Relaxed structures: Li2CdZnF6

Biaxial strain was applied to Li2CdZnF6 in the (11-20) plane. Positive strain is tensile. The atoms and the rest of the lattice relaxed, so that the only stress is the imposed one.

Li2CdZnF6 (R3), -0.5% biaxial strain in the (11-20) plane, relaxed in PBEsol (Quantum ESPRESSO):
10
Lattice="4.0504 -2.7654 2.6193 0.495 -5.5315 -0.0042 4.054 -2.769 -2.6287" pbc="T T T"
F 3.383 -4.41 -1.677
F 3.551 -7.322 -1.104
F 6.289 -5.194 -0.939
Li 6.814 -8.762 -0.01
Cd 4.376 -5.637 -0.003
Li 2.554 -3.28 -0.001
Zn 0.011 -0.018 -0.002
F 4.553 -3.49 0.802
F 2.287 -5.256 0.862
F 4.81 -6.338 2.011

Li2CdZnF6 (R3), -1% biaxial strain in the (11-20) plane, relaxed in PBEsol (Quantum ESPRESSO):
10
Lattice="4.028 -2.7491 2.6274 0.4925 -5.5037 -0.0095 4.0357 -2.7575 -2.648" pbc="T T T"
F 3.366 -4.393 -1.69
F 3.527 -7.286 -1.127
F 6.257 -5.167 -0.957
Li 6.785 -8.718 -0.022
Cd 4.356 -5.618 -0.006
Li 2.547 -3.261 -0.003
Zn 0.013 -0.024 -0.005
F 4.524 -3.465 0.797
F 2.276 -5.227 0.864
F 4.784 -6.299 2.014

Li2CdZnF6 (R3), -1.5% biaxial strain in the (11-20) plane, relaxed in PBEsol (Quantum ESPRESSO):
10
Lattice="4.0064 -2.7333 2.6335 0.49 -5.4759 -0.0134 4.0165 -2.7455 -2.6613" pbc="T T T"
F 3.346 -4.374 -1.696
F 3.505 -7.251 -1.145
F 6.224 -5.138 -0.972
Li 6.756 -8.675 -0.03
Cd 4.337 -5.598 -0.008
Li 2.537 -3.244 -0.004
F 4.5 -3.443 0.793
F 2.265 -5.196 0.866
F 4.757 -6.26 2.019
Zn 4.02 -2.762 2.625

Li2CdZnF6 (R3), -1.5% biaxial strain in the (11-20) plane, other dimensions held, relaxed in PBEsol (Quantum ESPRESSO):
10
Lattice="4.0115 -2.7394 2.614 0.4901 -5.4759 0 4.0115 -2.7394 -2.614" pbc="T T T"
F 3.333 -4.368 -1.657
F 3.487 -7.251 -1.1
F 6.228 -5.123 -0.945
Li 6.756 -8.683 0
Cd 4.345 -5.601 0.008
Li 2.542 -3.261 0.002
Zn 0.017 -0.028 -0.005
F 4.505 -3.444 0.789
F 2.267 -5.189 0.878
F 4.761 -6.26 2.031
